Relaxed structures: TiNb2CN2

In TiNb2CN2, every Nb atom was replaced by V, Ru or Ta. Each began in the structure of TiNb2CN2, and the atoms and the lattice relaxed within its symmetry.

TiNb2CN2 (P-3m1), relaxed in r2SCAN (our DFT code):
{"group": "P-3m1", "cell": {"a": 3.097, "c": 7.6}, "sites": [["C", "1b", 0, 0, 0.5], ["N", "2d", "1/3", "2/3", 0.1548], ["Nb", "2d", "1/3", "2/3", 0.6657], ["Ti", "1a", 0, 0, 0]]}

TiNb2CN2 (P-3m1), relaxed in WC (Quantum ESPRESSO):
{"group": "P-3m1", "cell": {"a": 3.081, "c": 7.559}, "sites": [["C", "1b", 0, 0, 0.5], ["N", "2d", "1/3", "2/3", 0.155], ["Nb", "2d", "1/3", "2/3", 0.6675], ["Ti", "1a", 0, 0, 0]]}

TiNb2CN2 (P-3m1), relaxed in OFR2 (VASP):
{"group": "P-3m1", "cell": {"a": 3.087, "c": 7.58}, "sites": [["C", "1b", 0, 0, 0.5], ["N", "2d", "1/3", "2/3", 0.1548], ["Nb", "2d", "1/3", "2/3", 0.6669], ["Ti", "1a", 0, 0, 0]]}

TiNb2CN2 (P-3m1), relaxed in r2SCAN+SOC (our DFT code):
{"group": "P-3m1", "cell": {"a": 3.097, "c": 7.603}, "sites": [["C", "1b", 0, 0, 0.5], ["N", "2d", "1/3", "2/3", 0.1548], ["Nb", "2d", "1/3", "2/3", 0.6657], ["Ti", "1a", 0, 0, 0]]}

TiNb2CN2 (P-3m1), relaxed in HSEsol (our DFT code):
{"group": "P-3m1", "cell": {"a": 3.061, "c": 7.505}, "sites": [["C", "1b", 0, 0, 0.5], ["N", "2d", "1/3", "2/3", 0.1539], ["Nb", "2d", "1/3", "2/3", 0.666], ["Ti", "1a", 0, 0, 0]]}

TiNb2CN2 (P-3m1), relaxed in HSE06 (our DFT code):
{"group": "P-3m1", "cell": {"a": 3.078, "c": 7.549}, "sites": [["C", "1b", 0, 0, 0.5], ["N", "2d", "1/3", "2/3", 0.154], ["Nb", "2d", "1/3", "2/3", 0.6651], ["Ti", "1a", 0, 0, 0]]}

TiNb2CN2 (P-3m1), relaxed in AM05 (SIESTA):
{"group": "P-3m1", "cell": {"a": 3.079, "c": 7.559}, "sites": [["C", "1b", 0, 0, 0.5], ["N", "2d", "1/3", "2/3", 0.155], ["Nb", "2d", "1/3", "2/3", 0.6669], ["Ti", "1a", 0, 0, 0]]}

TiV2CN2 (P-3m1), relaxed in PBEsol (our DFT code):
{"group": "P-3m1", "cell": {"a": 2.924, "c": 7.15}, "sites": [["C", "1b", 0, 0, 0.5], ["N", "2d", "1/3", "2/3", 0.1695], ["Ti", "1a", 0, 0, 0], ["V", "2d", "1/3", "2/3", 0.6613]]}

TiV2CN2 (P-3m1), relaxed in r2SCAN+SOC (our DFT code):
{"group": "P-3m1", "cell": {"a": 2.946, "c": 7.195}, "sites": [["C", "1b", 0, 0, 0.5], ["N", "2d", "1/3", "2/3", 0.1682], ["Ti", "1a", 0, 0, 0], ["V", "2d", "1/3", "2/3", 0.6588]]}

TiV2CN2 (P-3m1), relaxed in HSEsol (our DFT code):
{"group": "P-3m1", "cell": {"a": 2.912, "c": 7.078}, "sites": [["C", "1b", 0, 0, 0.5], ["N", "2d", "1/3", "2/3", 0.1678], ["Ti", "1a", 0, 0, 0], ["V", "2d", "1/3", "2/3", 0.6552]]}

TiV2CN2 (P-3m1), relaxed in HSE06 (our DFT code):
{"group": "P-3m1", "cell": {"a": 2.931, "c": 7.126}, "sites": [["C", "1b", 0, 0, 0.5], ["N", "2d", "1/3", "2/3", 0.1672], ["Ti", "1a", 0, 0, 0], ["V", "2d", "1/3", "2/3", 0.6542]]}

TiRu2CN2 (P-3m1), unstable to distortion according to a learned potential, relaxed in PBEsol (our DFT code):
{"group": "P-3m1", "cell": {"a": 3.149, "c": 6.66}, "sites": [["C", "1b", 0, 0, 0.5], ["N", "2d", "1/3", "2/3", 0.1608], ["Ru", "2d", "1/3", "2/3", 0.6546], ["Ti", "1a", 0, 0, 0]]}

TiRu2CN2 (P-3m1), unstable to distortion according to a learned potential, relaxed in r2SCAN+SOC (our DFT code):
{"group": "P-3m1", "cell": {"a": 3.16, "c": 6.855}, "sites": [["C", "1b", 0, 0, 0.5], ["N", "2d", "1/3", "2/3", 0.1545], ["Ru", "2d", "1/3", "2/3", 0.6443], ["Ti", "1a", 0, 0, 0]]}

TiRu2CN2 (P-3m1), unstable to distortion according to a learned potential, relaxed in HSEsol (our DFT code):
{"group": "P-3m1", "cell": {"a": 3.14, "c": 6.61}, "sites": [["C", "1b", 0, 0, 0.5], ["N", "2d", "1/3", "2/3", 0.1578], ["Ru", "2d", "1/3", "2/3", 0.6498], ["Ti", "1a", 0, 0, 0]]}

TiRu2CN2 (P-3m1), unstable to distortion according to a learned potential, relaxed in HSE06 (our DFT code):
{"group": "P-3m1", "cell": {"a": 3.127, "c": 7.06}, "sites": [["C", "1b", 0, 0, 0.5], ["N", "2d", "1/3", "2/3", 0.1479], ["Ru", "2d", "1/3", "2/3", 0.6325], ["Ti", "1a", 0, 0, 0]]}

TiTa2CN2 (P-3m1), relaxed in r2SCAN (our DFT code):
{"group": "P-3m1", "cell": {"a": 3.094, "c": 7.566}, "sites": [["C", "1b", 0, 0, 0.5], ["N", "2d", "1/3", "2/3", 0.1589], ["Ta", "2d", "1/3", "2/3", 0.6653], ["Ti", "1a", 0, 0, 0]]}

TiTa2CN2 (P-3m1), relaxed in WC (Quantum ESPRESSO):
{"group": "P-3m1", "cell": {"a": 3.084, "c": 7.533}, "sites": [["C", "1b", 0, 0, 0.5], ["N", "2d", "1/3", "2/3", 0.158], ["Ta", "2d", "1/3", "2/3", 0.6673], ["Ti", "1a", 0, 0, 0]]}

TiTa2CN2 (P-3m1), relaxed in OFR2 (VASP):
{"group": "P-3m1", "cell": {"a": 3.09, "c": 7.556}, "sites": [["C", "1b", 0, 0, 0.5], ["N", "2d", "1/3", "2/3", 0.1577], ["Ta", "2d", "1/3", "2/3", 0.6665], ["Ti", "1a", 0, 0, 0]]}

TiTa2CN2 (P-3m1), relaxed in r2SCAN+SOC (our DFT code):
{"group": "P-3m1", "cell": {"a": 3.093, "c": 7.567}, "sites": [["C", "1b", 0, 0, 0.5], ["N", "2d", "1/3", "2/3", 0.1589], ["Ta", "2d", "1/3", "2/3", 0.6651], ["Ti", "1a", 0, 0, 0]]}

TiTa2CN2 (P-3m1), relaxed in HSEsol (our DFT code):
{"group": "P-3m1", "cell": {"a": 3.066, "c": 7.474}, "sites": [["C", "1b", 0, 0, 0.5], ["N", "2d", "1/3", "2/3", 0.1571], ["Ta", "2d", "1/3", "2/3", 0.6666], ["Ti", "1a", 0, 0, 0]]}

TiTa2CN2 (P-3m1), relaxed in HSE06 (our DFT code):
{"group": "P-3m1", "cell": {"a": 3.084, "c": 7.518}, "sites": [["C", "1b", 0, 0, 0.5], ["N", "2d", "1/3", "2/3", 0.1574], ["Ta", "2d", "1/3", "2/3", 0.6659], ["Ti", "1a", 0, 0, 0]]}

TiTa2CN2 (P-3m1), relaxed in AM05 (SIESTA):
{"group": "P-3m1", "cell": {"a": 3.078, "c": 7.53}, "sites": [["C", "1b", 0, 0, 0.5], ["N", "2d", "1/3", "2/3", 0.1587], ["Ta", "2d", "1/3", "2/3", 0.6665], ["Ti", "1a", 0, 0, 0]]}

TiV2CN2 (P-3m1), held on the lattice of TiNb2CN2, relaxed in r2SCAN (our DFT code):
{"group": "P-3m1", "cell": {"a": 3.097, "c": 7.601}, "sites": [["C", "1b", 0, 0, 0.5], ["N", "2d", "1/3", "2/3", 0.1618], ["Ti", "1a", 0, 0, 0], ["V", "2d", "1/3", "2/3", 0.6472]]}

TiV2CN2 (P-3m1), held on the lattice of TiNb2CN2, relaxed in PBEsol (our DFT code):
{"group": "P-3m1", "cell": {"a": 3.076, "c": 7.544}, "sites": [["C", "1b", 0, 0, 0.5], ["N", "2d", "1/3", "2/3", 0.1662], ["Ti", "1a", 0, 0, 0], ["V", "2d", "1/3", "2/3", 0.6536]]}

TiV2CN2 (P-3m1), held on the lattice of TiNb2CN2, relaxed in r2SCAN+SOC (our DFT code):
{"group": "P-3m1", "cell": {"a": 3.096, "c": 7.603}, "sites": [["C", "1b", 0, 0, 0.5], ["N", "2d", "1/3", "2/3", 0.1617], ["Ti", "1a", 0, 0, 0], ["V", "2d", "1/3", "2/3", 0.647]]}

TiV2CN2 (P-3m1), held on the lattice of TiNb2CN2, relaxed in HSEsol (our DFT code):
{"group": "P-3m1", "cell": {"a": 3.061, "c": 7.506}, "sites": [["C", "1b", 0, 0, 0.5], ["N", "2d", "1/3", "2/3", 0.1605], ["Ti", "1a", 0, 0, 0], ["V", "2d", "1/3", "2/3", 0.6448]]}

TiV2CN2 (P-3m1), held on the lattice of TiNb2CN2, relaxed in HSE06 (our DFT code):
{"group": "P-3m1", "cell": {"a": 3.078, "c": 7.548}, "sites": [["C", "1b", 0, 0, 0.5], ["N", "2d", "1/3", "2/3", 0.156], ["Ti", "1a", 0, 0, 0], ["V", "2d", "1/3", "2/3", 0.6397]]}
